Computed properties of MgHf3O4 (Pm-3m)

MgHf3O4 was built from MgHf3N4 (Pm-3m) by replacing N by O.

Our DFT code relaxed the cell in r2SCAN, with our DFT code's soft PAW datasets, plane waves to 500 eV, Gaussian smearing of 0.1 eV. That geometry also served for RPA@r2SCAN (VASP). A copy was also relaxed with the hybrid HSE06 (our DFT code) and PBEsol (our DFT code).

Computing times, on virtual CPUs of a shared AMD EPYC server
Method | k-points | One run
r2SCAN (our DFT code) | 8×8×8 | 27 s on 1 CPU
r2SCAN (VASP) | 8×8×8 | not given
PBEsol (our DFT code) | 8×8×8 | 18 s on 1 CPU
SCAN (VASP) | 8×8×8 | not given
HSE06 (our DFT code) | 7×7×7 | 48 s on 4 CPUs
HISS (our DFT code) | 7×7×7 | 50 s on 4 CPUs
RPA@r2SCAN (VASP) | n/a | not given
One run is the wall time to compute the 8-atom cell from scratch, at fixed geometry with those k-points, plus any analysis of its bands, orbitals and charges, which differs between methods. The RPA's time for a cell covers about twenty starts of its program, on the primitive cell and several k-meshes, which count as one run.

A machine-learned potential finds that this structure, once disturbed, distorts and gains at least 300 meV per atom. The RPA's numerical error is about 5 meV per atom in a crystal with a clear gap and 15 in one without, or at times three times that, so it doesn't resolve smaller differences. HSE06 tends to make a metal's bands too wide and its moments too large, so a GGA is often nearer to measurement. The density of states is a broadened average over interpolated bands, and can be 20% or more from the value at the Fermi level itself.

data_MgHf3O4
_symmetry_space_group_name_H-M 'Pm-3m'
_symmetry_Int_Tables_number 221
_cell_length_a 4.521
_cell_length_b 4.521
_cell_length_c 4.521
_cell_angle_alpha 90
_cell_angle_beta 90
_cell_angle_gamma 90
loop_
_atom_site_label
_atom_site_fract_x
_atom_site_fract_y
_atom_site_fract_z
O1 0.5 0.5 0.5
O2 0 0 0.5
Mg1 0 0 0
Hf1 0 0.5 0.5

At 0 K, r2SCAN finds it unstable, with imaginary vibration at the zone centre (down to 442i cm⁻¹).

Formation energy (eV/atom): r2SCAN gives −2.126, HSE06 gives −1.936, PBEsol gives −2.119, RPA@r2SCAN gives −2.129
Volume per atom (Å³): r2SCAN gives 11.55, HSE06 gives 11.51, PBEsol gives 11.41
Bulk modulus (GPa): PBEsol gives 189
Density of states at E_F (states/eV per atom): r2SCAN gives 0.53, HSE06 gives 0.48, PBEsol gives 0.53
Highest phonon at Γ (cm⁻¹): r2SCAN gives 383, PBEsol gives 382

It has no band gap in r2SCAN, and the states at the Fermi level are mainly Hf d. It has none in HSE06 or HISS either. The machine-learned potential MACE-MPA-0 disagrees on the bulk modulus, giving 325 GPa.